Relaxed structures: CdAgBi

In CdAgBi, every Cd atom was replaced by Ba or Pb. Each began in the structure of CdAgBi, and the atoms and the lattice relaxed within its symmetry.

CdAgBi (P63mc), relaxed in r2SCAN:
{"group": "P6_3mc", "cell": {"a": 4.599, "c": 8.379}, "sites": [["Ag", "2b", "1/3", "2/3", 0.151], ["Bi", "2b", "1/3", "2/3", 0.8017], ["Cd", "2a", 0, 0, 0.0159]]}

CdAgBi (P63mc), relaxed in HISS:
{"group": "P6_3mc", "cell": {"a": 4.644, "c": 8.198}, "sites": [["Ag", "2b", "1/3", "2/3", 0.1588], ["Bi", "2b", "1/3", "2/3", 0.8054], ["Cd", "2a", 0, 0, 0.0045]]}

BaAgBi (P63/mmc), relaxed in HSE06:
{"group": "P6_3/mmc", "cell": {"a": 4.989, "c": 9.356}, "sites": [["Ag", "2d", "1/3", "2/3", 0.75], ["Ba", "2a", 0, 0, 0], ["Bi", "2c", "1/3", "2/3", 0.25]]}

BaAgBi (P63/mmc), relaxed in HISS:
{"group": "P6_3/mmc", "cell": {"a": 4.981, "c": 9.351}, "sites": [["Ag", "2d", "1/3", "2/3", 0.75], ["Ba", "2a", 0, 0, 0], ["Bi", "2c", "1/3", "2/3", 0.25]]}

PbAgBi (P63mc), relaxed in PBEsol:
{"group": "P6_3mc", "cell": {"a": 4.849, "c": 8.012}, "sites": [["Ag", "2b", "1/3", "2/3", 0.1634], ["Bi", "2b", "1/3", "2/3", 0.7796], ["Pb", "2a", 0, 0, 0.0257]]}

PbAgBi (P63mc), relaxed in HSE06:
{"group": "P6_3mc", "cell": {"a": 4.945, "c": 7.966}, "sites": [["Ag", "2b", "1/3", "2/3", 0.1685], ["Bi", "2b", "1/3", "2/3", 0.7761], ["Pb", "2a", 0, 0, 0.0242]]}

PbAgBi (P63mc), relaxed in HISS:
{"group": "P6_3mc", "cell": {"a": 4.931, "c": 7.975}, "sites": [["Ag", "2b", "1/3", "2/3", 0.1675], ["Bi", "2b", "1/3", "2/3", 0.7757], ["Pb", "2a", 0, 0, 0.0255]]}

PbAgBi (P63mc), held on the lattice of CdAgBi, relaxed in r2SCAN:
{"group": "P6_3mc", "cell": {"a": 4.598, "c": 8.38}, "sites": [["Ag", "2b", "1/3", "2/3", 0.1642], ["Bi", "2b", "1/3", "2/3", 0.7855], ["Pb", "2a", 0, 0, 0.019]]}

PbAgBi (P63mc), held on the lattice of CdAgBi, relaxed in PBEsol:
{"group": "P6_3mc", "cell": {"a": 4.549, "c": 8.297}, "sites": [["Ag", "2b", "1/3", "2/3", 0.1628], ["Bi", "2b", "1/3", "2/3", 0.7867], ["Pb", "2a", 0, 0, 0.0192]]}

PbAgBi (P63mc), held on the lattice of CdAgBi, relaxed in HSE06:
{"group": "P6_3mc", "cell": {"a": 4.648, "c": 8.24}, "sites": [["Ag", "2b", "1/3", "2/3", 0.1679], ["Bi", "2b", "1/3", "2/3", 0.7831], ["Pb", "2a", 0, 0, 0.0177]]}

PbAgBi (P63mc), held on the lattice of CdAgBi, relaxed in HISS:
{"group": "P6_3mc", "cell": {"a": 4.644, "c": 8.2}, "sites": [["Ag", "2b", "1/3", "2/3", 0.1681], ["Bi", "2b", "1/3", "2/3", 0.7832], ["Pb", "2a", 0, 0, 0.0174]]}
